Relaxed structures: Al2AsBi

One point defect at a time was put into Al2AsBi: Al vacancy (next to 1 As and 3 Bi); As-on-Al antisite (next to 1 As and 3 Bi); As interstitial. The perfect cell has 36 atoms. Its lattice was held, and the atoms relaxed.

A neutral Al vacancy (next to 1 As and 3 Bi) in Al2AsBi (P3m1), 36-atom cell, relaxed in PBE:
{"group": "R3m", "cell": {"a": 12.843, "c": 21.22}, "sites": [["Al", "3a", 0, 0, 0.0473], ["Al", "3a", 0, 0, 0.3786], ["Al", "9b", 0.2106, 0.1053, 0.5643], ["Al", "9b", 0.2213, 0.4426, 0.8976], ["Al", "9b", 0.2221, 0.1111, 0.8944], ["Al", "18c", 0.0091, 0.3391, 0.3803], ["As", "3a", 0, 0, 0.2617], ["As", "3a", 0, 0, 0.6091], ["As", "3a", 0, 0, 0.9313], ["As", "18c", 0.0025, 0.3355, 0.2629], ["Bi", "9b", 0.186, 0.093, 0.7633], ["Bi", "9b", 0.221, 0.442, 0.7664], ["Bi", "9b", 0.2222, 0.4443, 0.0988]]}

A neutral As-on-Al antisite (next to 1 As and 3 Bi) in Al2AsBi (P3m1), 36-atom cell, spin-polarized, relaxed in PBE:
{"group": "R3m", "cell": {"a": 12.843, "c": 21.22}, "sites": [["Al", "3a", 0, 0, 0.0485], ["Al", "3a", 0, 0, 0.3809], ["Al", "9b", 0.222, 0.4441, 0.2284], ["Al", "9b", 0.2221, 0.4442, 0.8972], ["Al", "9b", 0.2221, 0.4442, 0.565], ["Al", "18c", 0.0023, 0.3351, 0.7139], ["As", "3a", 0, 0, 0.2633], ["As", "3a", 0, 0, 0.5872], ["As", "3a", 0, 0, 0.7135], ["As", "3a", 0, 0, 0.9308], ["As", "18c", 0.0003, 0.3334, 0.2634], ["Bi", "9b", 0.2186, 0.4372, 0.4343], ["Bi", "9b", 0.2216, 0.1108, 0.0997], ["Bi", "9b", 0.2222, 0.4444, 0.098]]}

A neutral As interstitial in Al2AsBi (P3m1), 36-atom cell, relaxed in PBE:
37
Lattice="6.4215 3.7074 -7.0733 6.4215 -3.7074 7.0733 0 -7.4149 -7.0733" pbc="T T T"
Bi 4.337 -5.022 -11.473
Bi 8.602 -5.037 -11.476
Bi 6.47 -1.33 -11.481
As 2.159 -6.256 -7.907
As 6.35 -6.209 -7.862
As 10.812 -6.154 -7.919
As 4.303 -2.553 -7.913
As 8.575 -2.546 -7.882
As 6.445 1.158 -7.913
Al 4.272 -4.98 -7.198
Al 8.58 -5.045 -7.243
Al 6.428 -1.306 -7.216
Bi 6.475 -8.749 -4.482
Bi 8.607 -5.008 -4.481
Bi 6.38 -1.279 -4.467
Bi 10.723 -1.344 -4.48
Bi 4.324 -5.031 -4.403
Bi 2.179 -1.344 -4.4
Al 2.185 -6.272 -3.286
Al 6.493 -6.281 -3.33
Al 10.716 -6.249 -3.322
Al 4.317 -2.573 -3.259
Al 8.501 -2.504 -3.332
Al 6.47 1.154 -3.26
As 7.499 -3.4 -1.203
As 8.777 -1.187 -1.203
As 6.397 -6.386 -0.846
As 4.213 -2.495 -0.789
Al 4.32 -5.009 -0.17
Al 6.416 -1.299 -0.165
Al 6.471 -8.746 -0.114
Al 8.541 -5.27 -0.075
Al 2.11 -1.31 -0.125
Al 10.917 -1.154 -0.075
Al 4.348 -2.584 3.744
Al 8.593 -2.555 3.742
Al 6.431 -6.256 3.751
